Relaxed structures: Fe3Pt

In Fe3Pt, one Pt atom in 8 was replaced by In or Bi. All runs used one cell of 32 atoms, in which the atoms and the lattice relaxed.

In substituting for Pt in Fe3Pt (Pm-3m), 1 in 8, spin-polarized, relaxed in PBEsol:
{"group": "Pm-3m", "cell": {"a": 7.359}, "sites": [["Fe", "12i", 0, 0.2534, 0.2534], ["Fe", "12j", 0.251, 0.251, 0.5], ["In", "1a", 0, 0, 0], ["Pt", "1b", 0.5, 0.5, 0.5], ["Pt", "3c", 0, 0.5, 0.5], ["Pt", "3d", 0, 0, 0.5]]}

In substituting for Pt in Fe3Pt (Pm-3m), 1 in 8, spin-polarized, relaxed in r2SCAN:
{"group": "Pm-3m", "cell": {"a": 7.505}, "sites": [["Fe", "12i", 0, 0.2534, 0.2534], ["Fe", "12j", 0.2509, 0.2509, 0.5], ["In", "1a", 0, 0, 0], ["Pt", "1b", 0.5, 0.5, 0.5], ["Pt", "3c", 0, 0.5, 0.5], ["Pt", "3d", 0, 0, 0.5]]}

In substituting for Pt in Fe3Pt (Pm-3m), 1 in 8, spin-polarized, relaxed in HSE06 (doubtful: the cells may be in different spin or electronic states, so their differences needn't come from the stated change):
{"group": "Pm-3m", "cell": {"a": 7.606}, "sites": [["Fe", "12i", 0, 0.2571, 0.2571], ["Fe", "12j", 0.2466, 0.2466, 0.5], ["In", "1a", 0, 0, 0], ["Pt", "1b", 0.5, 0.5, 0.5], ["Pt", "3c", 0, 0.5, 0.5], ["Pt", "3d", 0, 0, 0.5]]}

In substituting for Pt in Fe3Pt (Pm-3m), 1 in 8, spin-polarized, relaxed in HISS (doubtful: the cells may be in different spin or electronic states, so their differences needn't come from the stated change):
{"group": "Pm-3m", "cell": {"a": 7.686}, "sites": [["Fe", "12i", 0, 0.2541, 0.2541], ["Fe", "12j", 0.2497, 0.2497, 0.5], ["In", "1a", 0, 0, 0], ["Pt", "1b", 0.5, 0.5, 0.5], ["Pt", "3c", 0, 0.5, 0.5], ["Pt", "3d", 0, 0, 0.5]]}

Bi substituting for Pt in Fe3Pt (Pm-3m), 1 in 8, spin-polarized, relaxed in PBEsol:
{"group": "Pm-3m", "cell": {"a": 7.379}, "sites": [["Bi", "1a", 0, 0, 0], ["Fe", "12i", 0, 0.2563, 0.2563], ["Fe", "12j", 0.2513, 0.2513, 0.5], ["Pt", "1b", 0.5, 0.5, 0.5], ["Pt", "3c", 0, 0.5, 0.5], ["Pt", "3d", 0, 0, 0.5]]}

Bi substituting for Pt in Fe3Pt (Pm-3m), 1 in 8, spin-polarized, relaxed in r2SCAN:
{"group": "Pm-3m", "cell": {"a": 7.535}, "sites": [["Bi", "1a", 0, 0, 0], ["Fe", "12i", 0, 0.2576, 0.2576], ["Fe", "12j", 0.2516, 0.2516, 0.5], ["Pt", "1b", 0.5, 0.5, 0.5], ["Pt", "3c", 0, 0.5, 0.5], ["Pt", "3d", 0, 0, 0.5]]}

Bi substituting for Pt in Fe3Pt (Pm-3m), 1 in 8, spin-polarized, relaxed in HSE06 (doubtful: the cells may be in different spin or electronic states, so their differences needn't come from the stated change):
{"group": "Pm-3m", "cell": {"a": 7.644}, "sites": [["Bi", "1a", 0, 0, 0], ["Fe", "12i", 0, 0.2607, 0.2607], ["Fe", "12j", 0.247, 0.247, 0.5], ["Pt", "1b", 0.5, 0.5, 0.5], ["Pt", "3c", 0, 0.5, 0.5], ["Pt", "3d", 0, 0, 0.5]]}

Bi substituting for Pt in Fe3Pt (Pm-3m), 1 in 8, spin-polarized, relaxed in HISS (doubtful: the cells may be in different spin or electronic states, so their differences needn't come from the stated change):
{"group": "Pm-3m", "cell": {"a": 7.713}, "sites": [["Bi", "1a", 0, 0, 0], ["Fe", "12i", 0, 0.2562, 0.2562], ["Fe", "12j", 0.2501, 0.2501, 0.5], ["Pt", "1b", 0.5, 0.5, 0.5], ["Pt", "3c", 0, 0.5, 0.5], ["Pt", "3d", 0, 0, 0.5]]}
